Relaxed structures: LaVO4

The amount of Pt in LaVO4 was varied, by putting it in place of one V atom in cells of 48 and 24 atoms. In each cell the atoms and the lattice relaxed.

Pt substituting for V in LaVO4 (I41/amd), 12.5% Pt, spin-polarized, relaxed in HSE06:
{"group": "I-42m", "cell": {"a": 10.559, "c": 13.157}, "sites": [["La", "4c", 0, 0.5, 0], ["La", "4e", 0, 0, 0.2573], ["La", "8i", 0.2497, 0.2497, 0.8726], ["O", "8i", 0.0864, 0.0864, 0.8982], ["O", "8i", 0.0886, 0.0886, 0.4191], ["O", "8i", 0.1621, 0.1621, 0.2089], ["O", "8i", 0.1635, 0.1635, 0.7026], ["O", "16j", 0.0861, 0.4106, 0.3324], ["O", "16j", 0.158, 0.3334, 0.0401], ["Pt", "2a", 0, 0, 0], ["V", "2b", 0, 0, 0.5], ["V", "4d", 0, 0.5, 0.25], ["V", "8i", 0.2473, 0.2473, 0.1231]]}

Pt substituting for V in LaVO4 (I41/amd), 12.5% Pt, spin-polarized, relaxed in PBEsol:
{"group": "I-42m", "cell": {"a": 10.508, "c": 13.114}, "sites": [["La", "4c", 0, 0.5, 0], ["La", "4e", 0, 0, 0.2577], ["La", "8i", 0.2496, 0.2496, 0.8728], ["O", "8i", 0.0869, 0.0869, 0.8967], ["O", "8i", 0.0896, 0.0896, 0.4183], ["O", "8i", 0.1611, 0.1611, 0.2102], ["O", "8i", 0.1629, 0.1629, 0.7036], ["O", "16j", 0.0867, 0.4094, 0.3335], ["O", "16j", 0.1567, 0.3339, 0.0391], ["Pt", "2a", 0, 0, 0], ["V", "2b", 0, 0, 0.5], ["V", "4d", 0, 0.5, 0.25], ["V", "8i", 0.247, 0.247, 0.1232]]}

Pt substituting for V in LaVO4 (I41/amd), 12.5% Pt, spin-polarized, relaxed in r2SCAN:
{"group": "I-42m", "cell": {"a": 10.558, "c": 13.225}, "sites": [["La", "4c", 0, 0.5, 0], ["La", "4e", 0, 0, 0.2576], ["La", "8i", 0.2497, 0.2497, 0.8727], ["O", "8i", 0.0868, 0.0868, 0.8977], ["O", "8i", 0.0893, 0.0893, 0.4191], ["O", "8i", 0.1614, 0.1614, 0.2093], ["O", "8i", 0.1631, 0.1631, 0.7026], ["O", "16j", 0.0863, 0.4096, 0.3326], ["O", "16j", 0.1569, 0.3335, 0.04], ["Pt", "2a", 0, 0, 0], ["V", "2b", 0, 0, 0.5], ["V", "4d", 0, 0.5, 0.25], ["V", "8i", 0.247, 0.247, 0.1232]]}

Pt substituting for V in LaVO4 (I41/amd), 25% Pt, spin-polarized, relaxed in HSE06:
{"group": "P-4m2", "cell": {"a": 7.471, "c": 6.648}, "sites": [["La", "1a", 0, 0, 0], ["La", "1c", 0.5, 0.5, 0.5], ["La", "2g", 0, 0.5, 0.7603], ["O", "4j", 0, 0.1759, 0.6978], ["O", "4j", 0, 0.3266, 0.0937], ["O", "4k", 0.1753, 0.5, 0.4237], ["O", "4k", 0.3246, 0.5, 0.8364], ["Pt", "1d", 0, 0, 0.5], ["V", "1b", 0.5, 0.5, 0], ["V", "2g", 0, 0.5, 0.2581]]}

Pt substituting for V in LaVO4 (I41/amd), 25% Pt, spin-polarized, relaxed in PBEsol:
{"group": "P-4m2", "cell": {"a": 7.43, "c": 6.632}, "sites": [["La", "1a", 0, 0, 0], ["La", "1c", 0.5, 0.5, 0.5], ["La", "2g", 0, 0.5, 0.7604], ["O", "4j", 0, 0.1758, 0.7023], ["O", "4j", 0, 0.3251, 0.0915], ["O", "4k", 0.1769, 0.5, 0.4262], ["O", "4k", 0.3228, 0.5, 0.8343], ["Pt", "1d", 0, 0, 0.5], ["V", "1b", 0.5, 0.5, 0], ["V", "2g", 0, 0.5, 0.2583]]}

Pt substituting for V in LaVO4 (I41/amd), 25% Pt, spin-polarized, relaxed in r2SCAN:
{"group": "P-4m2", "cell": {"a": 7.469, "c": 6.686}, "sites": [["La", "1a", 0, 0, 0], ["La", "1c", 0.5, 0.5, 0.5], ["La", "2g", 0, 0.5, 0.7603], ["O", "4j", 0, 0.1764, 0.6992], ["O", "4j", 0, 0.3255, 0.0933], ["O", "4k", 0.1764, 0.5, 0.4241], ["O", "4k", 0.3234, 0.5, 0.8361], ["Pt", "1d", 0, 0, 0.5], ["V", "1b", 0.5, 0.5, 0], ["V", "2g", 0, 0.5, 0.2581]]}
